Relaxed structures: Cu6SnWSe4S4

In Cu6SnWSe4S4, every W atom was replaced by Mo or Te. Each began in the structure of Cu6SnWSe4S4, and the atoms and the lattice relaxed within its symmetry.

Cu6SnWSe4S4 (Imm2), relaxed in vdW-DF2 (VASP):
{"group": "Imm2", "cell": {"a": 8.107, "b": 8.174, "c": 11.518}, "sites": [["Cu", "2a", 0, 0, 0.2627], ["Cu", "2a", 0, 0, 0.757], ["Cu", "8e", 0.2432, 0.2522, 0.4913], ["S", "4d", 0, 0.2291, 0.8866], ["S", "4d", 0, 0.2431, 0.3777], ["Se", "4c", 0.2337, 0, 0.6158], ["Se", "4c", 0.2489, 0, 0.1257], ["Sn", "2b", 0, 0.5, 0.2496], ["W", "2a", 0, 0, 0.0041]]}

Cu6SnWSe4S4 (Imm2), relaxed in r2SCAN50 (our DFT code):
{"group": "Imm2", "cell": {"a": 7.855, "b": 7.888, "c": 11.127}, "sites": [["Cu", "2a", 0, 0, 0.244], ["Cu", "2a", 0, 0, 0.7387], ["Cu", "8e", 0.2437, 0.2522, 0.5075], ["S", "4d", 0, 0.2277, 0.1122], ["S", "4d", 0, 0.2511, 0.6258], ["Se", "4c", 0.2397, 0, 0.3808], ["Se", "4c", 0.2443, 0, 0.8761], ["Sn", "2b", 0, 0.5, 0.751], ["W", "2a", 0, 0, 0.9964]]}

Cu6SnWSe4S4 (Imm2), relaxed in optB88-vdW (CP2K):
{"group": "Imm2", "cell": {"a": 7.899, "b": 7.964, "c": 11.216}, "sites": [["Cu", "2a", 0, 0, 0.2407], ["Cu", "2a", 0, 0, 0.7394], ["Cu", "8e", 0.2457, 0.2545, 0.5087], ["S", "4d", 0, 0.2324, 0.1149], ["S", "4d", 0, 0.2424, 0.6222], ["Se", "4c", 0.233, 0, 0.3848], ["Se", "4c", 0.2476, 0.5, 0.3725], ["Sn", "2b", 0, 0.5, 0.7509], ["W", "2a", 0, 0, 0.9958]]}

Cu6SnMoSe4S4 (Imm2), relaxed in PBEsol (our DFT code):
{"group": "Imm2", "cell": {"a": 7.704, "b": 7.768, "c": 10.945}, "sites": [["Cu", "2a", 0, 0, 0.2578], ["Cu", "2a", 0, 0, 0.7608], ["Cu", "8e", 0.2478, 0.256, 0.4916], ["Mo", "2a", 0, 0, 0.0045], ["S", "4d", 0, 0.235, 0.8835], ["S", "4d", 0, 0.2396, 0.3793], ["Se", "4c", 0.2309, 0, 0.6145], ["Se", "4c", 0.2453, 0.5, 0.628], ["Sn", "2b", 0, 0.5, 0.2502]]}

Cu6SnMoSe4S4 (Imm2), relaxed in r2SCAN+rVV10 (our DFT code):
{"group": "Imm2", "cell": {"a": 7.735, "b": 7.786, "c": 10.964}, "sites": [["Cu", "2a", 0, 0, 0.2397], ["Cu", "2a", 0, 0, 0.742], ["Cu", "8e", 0.248, 0.2561, 0.5083], ["Mo", "2a", 0, 0, 0.9956], ["S", "4d", 0, 0.2353, 0.1167], ["S", "4d", 0, 0.2422, 0.6217], ["Se", "4c", 0.2329, 0, 0.3846], ["Se", "4c", 0.2457, 0.5, 0.3717], ["Sn", "2b", 0, 0.5, 0.7502]]}

Cu6SnMoSe4S4 (Imm2), relaxed in r2SCAN50 (our DFT code):
{"group": "Imm2", "cell": {"a": 7.84, "b": 7.875, "c": 11.108}, "sites": [["Cu", "2a", 0, 0, 0.2427], ["Cu", "2a", 0, 0, 0.7397], ["Cu", "8e", 0.2451, 0.2531, 0.5075], ["Mo", "2a", 0, 0, 0.9966], ["S", "4d", 0, 0.2274, 0.1122], ["S", "4d", 0, 0.2507, 0.6256], ["Se", "4c", 0.2394, 0, 0.3809], ["Se", "4c", 0.2438, 0, 0.8765], ["Sn", "2b", 0, 0.5, 0.7508]]}

Cu6SnMoSe4S4 (Imm2), relaxed in HSE06 (our DFT code):
{"group": "Imm2", "cell": {"a": 7.846, "b": 7.891, "c": 11.131}, "sites": [["Cu", "2a", 0, 0, 0.2581], ["Cu", "2a", 0, 0, 0.7598], ["Cu", "8e", 0.2473, 0.2553, 0.4921], ["Mo", "2a", 0, 0, 0.0037], ["S", "4d", 0, 0.23, 0.8863], ["S", "4d", 0, 0.2467, 0.3763], ["Se", "4c", 0.2361, 0, 0.6176], ["Se", "4c", 0.2476, 0, 0.125], ["Sn", "2b", 0, 0.5, 0.2496]]}

Cu6SnTeSe4S4 (Imm2), unstable to distortion according to a learned potential, relaxed in PBEsol (our DFT code):
{"group": "Imm2", "cell": {"a": 7.541, "b": 7.745, "c": 10.954}, "sites": [["Cu", "2a", 0, 0, 0.2533], ["Cu", "2a", 0, 0, 0.7216], ["Cu", "8e", 0.2198, 0.2523, 0.0109], ["S", "4c", 0.2412, 0, 0.1284], ["S", "4c", 0.2477, 0.5, 0.1239], ["Se", "4d", 0, 0.2284, 0.3982], ["Se", "4d", 0, 0.3417, 0.8532], ["Sn", "2b", 0, 0.5, 0.2688], ["Te", "2a", 0, 0, 0.9551]]}

Cu6SnTeSe4S4 (Imm2), unstable to distortion according to a learned potential, relaxed in vdW-DF2 (VASP):
{"group": "Imm2", "cell": {"a": 8.145, "b": 8.305, "c": 11.585}, "sites": [["Cu", "2a", 0, 0, 0.2689], ["Cu", "2a", 0, 0, 0.6936], ["Cu", "8e", 0.2244, 0.2701, 0.0067], ["S", "4c", 0.2244, 0, 0.1165], ["S", "4c", 0.243, 0.5, 0.131], ["Se", "4d", 0, 0.2313, 0.3988], ["Se", "4d", 0, 0.35, 0.8609], ["Sn", "2b", 0, 0.5, 0.2747], ["Te", "2a", 0, 0, 0.9715]]}

Cu6SnTeSe4S4 (Imm2), unstable to distortion according to a learned potential, relaxed in r2SCAN+rVV10 (our DFT code):
{"group": "Imm2", "cell": {"a": 7.668, "b": 7.814, "c": 10.931}, "sites": [["Cu", "2a", 0, 0, 0.2596], ["Cu", "2a", 0, 0, 0.7178], ["Cu", "8e", 0.2159, 0.2567, 0.0087], ["S", "4c", 0.2312, 0, 0.1225], ["S", "4c", 0.2451, 0.5, 0.128], ["Se", "4d", 0, 0.2311, 0.3998], ["Se", "4d", 0, 0.3456, 0.8533], ["Sn", "2b", 0, 0.5, 0.2721], ["Te", "2a", 0, 0, 0.9583]]}

Cu6SnTeSe4S4 (Imm2), unstable to distortion according to a learned potential, relaxed in HSE06 (our DFT code):
{"group": "Imm2", "cell": {"a": 7.877, "b": 7.914, "c": 11.224}, "sites": [["Cu", "2a", 0, 0, 0.264], ["Cu", "2a", 0, 0, 0.6995], ["Cu", "8e", 0.2339, 0.2797, 0.507], ["S", "4d", 0, 0.2218, 0.113], ["S", "4d", 0, 0.26, 0.6336], ["Se", "4c", 0.1508, 0.5, 0.3629], ["Se", "4c", 0.2347, 0, 0.3976], ["Sn", "2b", 0, 0.5, 0.7731], ["Te", "2a", 0, 0, 0.9713]]}

Cu6SnTeSe4S4 (Imm2), unstable to distortion according to a learned potential, relaxed in optB88-vdW (CP2K):
{"group": "Imm2", "cell": {"a": 7.694, "b": 7.943, "c": 11.293}, "sites": [["Cu", "2a", 0, 0, 0.2488], ["Cu", "2a", 0, 0, 0.716], ["Cu", "8e", 0.2217, 0.2476, 0.0137], ["S", "4c", 0.2442, 0.5, 0.1233], ["S", "4c", 0.2494, 0, 0.1336], ["Se", "4d", 0, 0.2307, 0.3962], ["Se", "4d", 0, 0.3436, 0.8535], ["Sn", "2b", 0, 0.5, 0.2683], ["Te", "2a", 0, 0, 0.9488]]}
